In4GaAs5 (I4/m)

In4GaAs5 was derived from In4GaN5 (I4/m; itself made from InN by substitution) by replacing N by As.

Method
VASP relaxed the cell in r2SCAN, with PBE PAW potentials (Ga_d, As, In_d), a 520 eV cutoff, Gaussian smearing of 0.1 eV. A copy was also relaxed with PBEsol (VASP) and the machine-learned potential PET-MAD-S 1.6.

Computing times, on virtual CPUs of a shared Intel Xeon server
Method | k-points | One run
r2SCAN (VASP) | 7×7×7 | 3.2 min on 6 CPUs
PBEsol (VASP) | 7×7×7 | 4.1 min on 2 CPUs
SCAN+rVV10 (VASP) | 7×7×7 | 11 min on 2 CPUs
HSE06 (VASP) | 4×4×4 | 38 min on 16 CPUs
PET-MAD-S 1.6 | n/a | under 1 s on 1 CPU
One run is the wall time to compute the 10-atom cell from scratch, at fixed geometry with those k-points, plus any analysis of its bands, orbitals and charges, which differs between methods.

A machine-learned potential finds that this structure, once disturbed, distorts and gains at least 19 meV per atom. The density of states is a broadened average over interpolated bands, and can be 20% or more from the value at the Fermi level itself.

Properties
Formation energy (eV/atom): r2SCAN gives −0.118, PBEsol gives −0.046, PET-MAD-S 1.6 gives −0.108
Volume per atom (Å³): r2SCAN gives 22.21, PBEsol gives 21.83, PET-MAD-S 1.6 gives 22.22
Bulk modulus (GPa): PET-MAD-S 1.6 gives 66
Density of states within 0.4 eV of E_F (states/eV per atom): r2SCAN gives 0.48, PBEsol gives 0.51

It has no band gap in r2SCAN, and the states at the Fermi level are mainly As p.

Stability
At 0 K, PET-MAD-S 1.6 finds it unstable, with imaginary vibration at the zone centre (down to 71i cm⁻¹).

Structure
Tetragonal, I4/m (No. 87), with a = 8.896 Å, c = 5.612 Å
As 2a (0, 0, 0), 8h (0.213, 0.407, 0)
Ga 2b (0, 0, 1/2)
In 8h (0.300, 0.097, 0)